Orthorhombic YLuTa2N4O2 from first principles

YLuTa2N4O2 was built from LaTaN2O (C2/m) by replacing 50% of the La by Lu in an ordered pattern, then replacing La by Y.

The geometry is from r2SCAN (VASP, 520 eV cutoff) under symmetry constraints. Single-point runs followed with the hybrid HSE06 (VASP). Values from PBEsol (VASP) follow a separate relaxation.

Computing times, on virtual CPUs of a shared Intel Xeon server
Method | k-points | One run
r2SCAN (VASP) | 6×6×6 | 3.4 min on 2 CPUs
PBEsol (VASP) | 6×6×6 | 3.2 min on 1 CPU
r2SCAN+rVV10 (VASP) | 6×6×6 | 8.8 min on 1 CPU
mBEEF (VASP) | 6×6×6 | 6.5 min on 1 CPU
LC-ωPBE (VASP) | 3×3×3 | 6 min on 16 CPUs
HSE06 (VASP) | 3×3×3 | 7.6 min on 16 CPUs
One run is the wall time to compute the 10-atom cell from scratch, at fixed geometry with those k-points, plus any analysis of its bands, orbitals and charges, which differs between methods. Semilocal runs correct the energies, forces and stresses of HSE06 (VASP) for a coarse k-mesh, and a single run's time leaves them out.

A machine-learned potential finds that this structure, once disturbed, distorts and gains at least 76 meV per atom. Optical values are for the mean permittivity over polarisations, from direct transitions, broadened by 0.1 eV or more, and lack excitons, local fields and phonons. They have a k-mesh of their own (10×10×10), which can leave them a few per cent off. For HSE06 they come from the transitions of r2SCAN, all moved by the difference between the direct gaps, which can jump by a few tenths of an eV where that gap changes its k-point or its bands. The onset of absorption is not the band gap. In tests on known crystals, it was typically 23% too low in PBEsol and 8% too low in r2SCAN, but 9% too high with the hybrid HSE06. The HSE06 k-mesh is coarse, which can put its gap about 0.1 eV off.

The crystal is orthorhombic (Fmm2). Its primitive cell in fractional coordinates:
a, b, c = 5.462, 5.462, 5.608 Å; α, β, γ = 118.87°, 118.87°, 90.5°
N 0.7511 0.2511 0.5023
N 0.2511 0.7511 0.5023
N 0.1755 0.1755 0.0128
N 0.8373 0.8373 0.0128
O 0.665 0.3323 0.9972
O 0.3323 0.665 0.9972
Lu 0.2414 0.2414 0.4828
Y 0.7549 0.7549 0.5098
Ta 0.9957 0.4957 0.9914
Ta 0.4957 0.9957 0.9914

Method | Band gap (eV) | Formation energy (eV/atom) | Volume per atom (Å³) | Onset of strong absorption (10 per μm), in eV
r2SCAN | 1.28 | −2.125 | 12.18 | 2.01
HSE06 | 1.82 | n/a | n/a | 2.39
PBEsol | 0.84 | −1.968 | 12.00 | 1.69

In r2SCAN the gap is indirect; the valence edge is mainly N p; the conduction edge is mainly Ta d. LC-ωPBE typically makes a semiconductor's gap 4.5 eV too wide. The hybrid LC-ωPBE in the program VASP disagrees on the band gap, giving 6.56 eV.

At 0 K, the machine-learned potential MACE-MPA-0+D3(BJ) finds it unstable, with imaginary vibration at the zone centre (down to 199i cm⁻¹).